Relaxed structures: Rb2MoAgCl6

In Rb2MoAgCl6, one Cl atom in 18 was replaced by S or Se. All runs used one cell of 30 atoms, in which the atoms and the lattice relaxed.

S substituting for Cl in Rb2MoAgCl6 (Fm-3m), 1 in 18, spin-polarized, relaxed in PBEsol (VASP):
30
Lattice="0 -5.0816 -5.0816 0 -5.0816 5.0816 -15.0172 0 5.0816" pbc="T T T"
Cl -0.059 -5.082 -2.666
Cl -5.035 -5.082 -2.425
Cl -0.059 -7.747 0
Cl -5.035 -7.507 0
Mo -14.83 -5.082 0
S -12.622 -5.082 0
Ag -10.168 -5.082 0
Cl -7.473 -5.082 0
Mo -5.041 -5.082 0
Cl -2.604 -5.082 0
Cl -5.035 -2.656 0
Cl -0.059 -2.416 0
Cl -5.035 -5.082 2.425
Rb -12.478 -7.622 2.541
Rb -7.496 -7.622 2.541
Rb -2.557 -7.622 2.541
Rb -12.478 -2.541 2.541
Rb -7.496 -2.541 2.541
Rb -2.557 -2.541 2.541
Cl -9.959 -5.082 2.664
Cl -0.059 -5.082 2.666
Cl -9.959 -7.5 5.082
Ag -15 -5.082 5.082
Cl -12.402 -5.082 5.082
Mo -9.976 -5.082 5.082
Cl -7.556 -5.082 5.082
Ag -4.93 -5.082 5.082
Cl -2.365 -5.082 5.082
Cl -9.959 -2.664 5.082
Cl -9.959 -5.082 7.5

Se substituting for Cl in Rb2MoAgCl6 (Fm-3m), 1 in 18, spin-polarized, relaxed in PBEsol (VASP):
30
Lattice="0 -5.0819 -5.0819 0 -5.0819 5.0819 -15.1484 0 5.0819" pbc="T T T"
Cl -0.121 -5.082 -2.661
Cl -5.068 -5.082 -2.426
Cl -0.121 -7.743 0
Cl -5.068 -7.508 0
Mo -15.038 -5.082 0
Se -12.692 -5.082 0
Ag -10.107 -5.082 0
Cl -7.49 -5.082 0
Mo -5.056 -5.082 0
Cl -2.628 -5.082 0
Cl -5.068 -2.656 0
Cl -0.121 -2.421 0
Cl -5.068 -5.082 2.426
Rb -12.594 -7.623 2.541
Rb -7.551 -7.623 2.541
Rb -2.582 -7.623 2.541
Rb -12.594 -2.541 2.541
Rb -7.551 -2.541 2.541
Rb -2.582 -2.541 2.541
Cl -10.04 -5.082 2.668
Cl -0.121 -5.082 2.661
Cl -10.04 -7.496 5.082
Ag -15.11 -5.082 5.082
Cl -12.491 -5.082 5.082
Mo -10.054 -5.082 5.082
Cl -7.63 -5.082 5.082
Ag -4.995 -5.082 5.082
Cl -2.419 -5.082 5.082
Cl -10.04 -2.668 5.082
Cl -10.04 -5.082 7.496
